Relaxed structures: NiCo2S4

The amount of P in NiCo2S4 was varied, by putting it in place of one S atom in cells of 28 and 14 atoms. In each cell the atoms and the lattice relaxed.

P substituting for S in NiCo2S4 (Fd-3m), 6.25% P, relaxed in r2SCAN (VASP):
28
Lattice="-0.0033 4.6458 -4.6458 0 4.6423 4.6423 9.2893 -0.0033 0.0033" pbc="T T T"
P 5.734 3.551 -3.551
S 3.57 5.718 -3.564
Co 3.495 3.483 -3.483
Co 5.803 5.799 -3.476
S 1.215 3.407 -3.407
S 8.03 5.876 -3.395
Ni 6.974 2.305 -2.305
S 3.406 3.398 -1.257
S 1.243 1.247 -1.247
Co 1.162 3.486 -1.174
Co 8.143 5.804 -1.162
S 5.893 5.886 -1.243
S 8.03 8.037 -1.234
Co 5.803 8.119 -1.157
Co 3.474 1.15 -1.15
S 5.713 1.068 -1.068
S 8.205 3.569 -1.078
S 1.083 5.727 -1.084
S 3.57 8.206 -1.075
Ni 0.004 0.005 -0.005
Ni 4.639 4.637 0.005
S 1.072 3.57 1.072
S 8.205 5.72 1.074
S 5.883 3.425 1.217
Co 8.109 3.476 1.167
Co 1.162 5.816 1.156
S 3.406 5.899 1.244
Ni 2.324 2.327 2.315

P substituting for S in NiCo2S4 (Fd-3m), 6.25% P, relaxed in PBEsol (VASP):
28
Lattice="-0.0099 4.6014 -4.6014 0 4.5921 4.5921 9.1941 -0.01 0.01" pbc="T T T"
Co 3.453 3.461 -3.461
P 5.68 3.509 -3.509
S 1.202 3.374 -3.374
S 7.937 5.806 -3.352
Ni 6.909 2.27 -2.27
S 3.37 3.361 -1.252
S 1.23 1.234 -1.234
Co 1.149 3.45 -1.165
S 5.833 5.823 -1.231
S 7.937 7.944 -1.214
Co 3.435 1.136 -1.136
S 5.655 1.053 -1.053
S 8.123 3.522 -1.054
S 1.069 5.666 -1.074
Co 8.063 5.735 -1.143
Ni 0 0.005 -0.005
Ni 4.584 4.592 0
S 3.535 1.065 1.071
S 1.053 3.535 1.057
S 8.123 5.646 1.07
Co 1.149 5.757 1.142
Co 5.739 1.144 1.156
S 5.817 3.384 1.208
Co 8.017 3.426 1.166
S 3.37 5.844 1.231
Ni 2.295 2.303 2.289
Co 5.739 3.436 3.448
S 3.535 3.521 3.527

P substituting for S in NiCo2S4 (Fd-3m), 12.5% P, relaxed in r2SCAN (VASP):
14
Lattice="0 4.6434 4.6434 4.6431 0.0002 4.6431 4.6434 4.6434 0" pbc="T T T"
Ni 2.329 2.314 2.329
Co 5.812 3.475 3.468
Co 3.493 5.794 3.493
S 3.572 3.566 3.572
S 5.721 5.715 3.572
Ni 4.639 0.004 4.639
P 5.721 3.565 5.721
S 3.572 5.715 5.721
Co 3.468 3.475 5.812
Co 5.812 5.819 5.812
S 8.041 5.889 5.897
S 5.853 8.077 5.853
S 5.897 5.889 8.041
S 8.041 8.033 8.041

P substituting for S in NiCo2S4 (Fd-3m), 12.5% P, relaxed in PBEsol (VASP):
14
Lattice="0 4.5886 4.5886 4.6032 -0.0146 4.6032 4.5886 4.5886 0" pbc="T T T"
Ni 2.302 2.286 2.302
Co 5.758 3.419 3.403
S 3.542 3.504 3.542
S 5.673 5.635 3.542
Co 3.467 5.71 3.467
Ni 4.586 0.003 4.586
P 5.655 3.522 5.655
S 3.542 5.635 5.673
Co 3.403 3.419 5.758
Co 5.758 5.774 5.758
S 5.775 7.99 5.775
S 7.963 5.802 5.855
S 5.855 5.802 7.963
S 7.963 7.91 7.963
